AlIn3Cu2 (Fmm2)

AlIn3Cu2 was built from Al2Cu (I4/mcm) by replacing 75% of the Al by In in an ordered pattern.

The geometry is from r2SCAN (VASP, 500 eV cutoff) under symmetry constraints. Values from PBEsol (VASP) follow a separate relaxation.

Computing times, on virtual CPUs of a shared Intel Xeon server
Method | k-points | One run
r2SCAN (VASP) | 10×10×10 | not given
PBEsol (VASP) | 10×10×10 | not given
r2SCAN+D3(BJ) (GPAW) | 10×10×10 | 5.8 min on 8 CPUs
One run is the wall time to compute the 6-atom cell from scratch, at fixed geometry with those k-points, plus any analysis of its bands, orbitals and charges, which differs between methods.

Optical values are for the mean permittivity over polarisations, from direct transitions, broadened by 0.1 eV or more, and lack excitons, local fields and phonons. They have a k-mesh of their own (16×16×16), which can leave them a few per cent off. Free electrons have Gaussian fillings of 0.2 eV here, and an assumed damping of 0.1 eV. In tests on known metals, the reflectance of orange or red light was typically 5 points off, but up to 30 in coloured ones such as copper and gold. In tests on known crystals, the index and extinction at 193 nm were typically 0.1 off, and at times 0.6. The density of states is a broadened average over interpolated bands, and can be 20% or more from the value at the Fermi level itself.

The crystal is orthorhombic (Fmm2). Its primitive cell in POSCAR format:
AlIn3Cu2
1.0
-3.2239 3.2239 2.622
3.2239 -3.2239 2.622
3.2531 3.2531 -2.622
In Al Cu
3 1 2
Direct
0.1566 0.6566 0.8133
0.6632 0.8402 0.5034
0.3402 0.1632 0.5034
0.828 0.328 0.156
0.756 0.756 0.012
0.256 0.256 0.012

Property | r2SCAN | PBEsol
Formation energy (eV/atom) | 0.004 | −0.014
Volume per atom (Å³) | 18.33 | 18.05
Reflectance at 589 nm (%) | 78.5 | 81.2
Refractive index at 589 nm | 2.55 | 2.18
Extinction coefficient at 193 nm | 2.04 | 1.98
Density of states within 0.4 eV of E_F (states/eV per atom) | 0.34 | 0.36

It has no band gap in r2SCAN.

Its r2SCAN energy of mixing from Al2Cu and In2Cu in the I4/mcm structure is +61 meV/atom.